Relaxed structures: SrHgPb

Films of SrHgPb with (11-20) faces were cut to different thicknesses. Each has the bulk's composition, and bare surfaces. The in-plane lattice was held at the bulk's, and all atoms relaxed.

SrHgPb (P63mc), relaxed in r2SCAN:
{"group": "P6_3mc", "cell": {"a": 5.046, "c": 8.303}, "sites": [["Hg", "2b", "1/3", "2/3", 0.1927], ["Pb", "2b", "1/3", "2/3", 0.786], ["Sr", "2a", 0, 0, 0.4995]]}

SrHgPb (P63mc), relaxed in PBEsol:
{"group": "P6_3mc", "cell": {"a": 5.02, "c": 8.08}, "sites": [["Hg", "2b", "1/3", "2/3", 0.1921], ["Pb", "2b", "1/3", "2/3", 0.7864], ["Sr", "2a", 0, 0, 0.4997]]}

The (11-20) surface of SrHgPb (P63mc), 5.0 Å film, relaxed in r2SCAN:
12
Lattice="8.3003 0 0 0 8.742 0 0 0 15.5101" pbc="T T F"
Pb 1.766 1.502 6.353
Pb 5.916 7.24 6.353
Hg 6.705 1.407 6.602
Hg 2.555 7.335 6.602
Sr 0.011 4.341 6.675
Sr 4.161 4.401 6.675
Sr 4.161 0.03 8.836
Sr 0.011 8.712 8.836
Hg 2.555 2.964 8.908
Hg 6.705 5.778 8.908
Pb 5.916 2.869 9.157
Pb 1.766 5.873 9.157

The (11-20) surface of SrHgPb (P63mc), 5.0 Å film, relaxed in PBEsol:
12
Lattice="8.0802 0 0 0 8.6951 0 0 0 15.5101" pbc="T T F"
Pb 1.71 1.473 6.354
Pb 5.75 7.223 6.354
Hg 6.53 1.408 6.627
Sr 0.016 4.327 6.644
Sr 4.056 4.368 6.644
Hg 2.49 7.287 6.627
Sr 4.056 0.021 8.866
Hg 2.49 2.94 8.884
Hg 6.53 5.756 8.884
Sr 0.016 8.675 8.866
Pb 5.75 2.875 9.156
Pb 1.71 5.82 9.156

The (11-20) surface of SrHgPb (P63mc), 7.5 Å film, relaxed in r2SCAN:
18
Lattice="8.3003 0 0 0 8.742 0 0 0 18.0201" pbc="T T F"
Pb 1.718 1.604 6.133
Pb 5.868 7.138 6.133
Hg 7.032 1.108 6.484
Hg 2.882 7.634 6.484
Sr 3.978 4.313 6.753
Sr 8.128 4.429 6.753
Sr 4.345 0.144 9.01
Hg 2.04 2.665 9.01
Pb 6.054 2.91 9.01
Pb 1.904 5.832 9.01
Hg 6.19 6.077 9.01
Sr 0.195 8.598 9.01
Sr 3.978 4.313 11.267
Sr 8.128 4.429 11.267
Hg 7.032 1.108 11.536
Hg 2.882 7.634 11.536
Pb 1.718 1.604 11.887
Pb 5.868 7.138 11.887

The (11-20) surface of SrHgPb (P63mc), 7.5 Å film, relaxed in PBEsol (doubtful: this method may have relaxed the cell to another structure than the given one):
18
Lattice="8.0802 0 0 0 8.6951 0 0 0 18.0201" pbc="T T F"
Pb 1.549 1.545 6.186
Pb 5.589 7.15 6.186
Hg 6.672 1.234 6.514
Hg 2.632 7.462 6.514
Sr 4.053 3.972 6.654
Sr 0.013 4.723 6.654
Sr 4.196 0.342 9.01
Hg 1.667 2.665 9.01
Pb 6.478 2.932 9.01
Pb 2.438 5.763 9.01
Hg 5.707 6.03 9.01
Sr 0.156 8.353 9.01
Sr 4.053 3.972 11.366
Sr 0.013 4.723 11.366
Hg 6.672 1.234 11.506
Hg 2.632 7.462 11.506
Pb 1.549 1.545 11.834
Pb 5.589 7.15 11.834

The (11-20) surface of SrHgPb (P63mc), 10.0 Å film, relaxed in r2SCAN:
24
Lattice="8.3003 0 0 0 8.742 0 0 0 20.5302" pbc="T T F"
Pb 1.802 1.605 6.198
Pb 5.952 7.137 6.198
Hg 7.151 1.048 6.434
Hg 3 7.694 6.434
Sr 8.127 4.322 6.692
Sr 3.977 4.42 6.692
Pb 5.907 2.847 8.844
Pb 1.757 5.895 8.844
Hg 2.267 2.79 8.971
Hg 6.417 5.952 8.971
Sr 0.009 0.008 9.192
Sr 4.16 8.734 9.192
Sr 0.009 4.379 11.338
Sr 4.16 4.363 11.338
Hg 6.417 1.581 11.559
Hg 2.267 7.161 11.559
Pb 1.757 1.524 11.686
Pb 5.907 7.218 11.686
Sr 3.977 0.049 13.838
Sr 8.127 8.693 13.838
Hg 3 3.323 14.096
Hg 7.151 5.419 14.096
Pb 5.952 2.766 14.333
Pb 1.802 5.976 14.333

The (11-20) surface of SrHgPb (P63mc), 10.0 Å film, relaxed in PBEsol:
24
Lattice="8.0802 0 0 0 8.6951 0 0 0 20.5302" pbc="T T F"
Pb 1.744 1.56 6.26
Pb 5.784 7.135 6.26
Hg 6.844 1.149 6.514
Hg 2.804 7.546 6.514
Sr 7.941 4.326 6.654
Sr 3.901 4.369 6.654
Pb 5.743 2.864 8.889
Pb 1.703 5.831 8.889
Hg 2.287 2.79 8.982
Hg 6.327 5.905 8.982
Sr 0.033 0.004 9.139
Sr 4.074 8.691 9.139
Sr 4.074 4.344 11.391
Sr 0.033 4.352 11.391
Hg 6.327 1.557 11.548
Hg 2.287 7.138 11.548
Pb 1.703 1.484 11.641
Pb 5.743 7.212 11.641
Sr 3.901 0.022 13.876
Sr 7.941 8.673 13.876
Hg 2.804 3.199 14.016
Hg 6.844 5.496 14.016
Pb 5.784 2.787 14.27
Pb 1.744 5.908 14.27
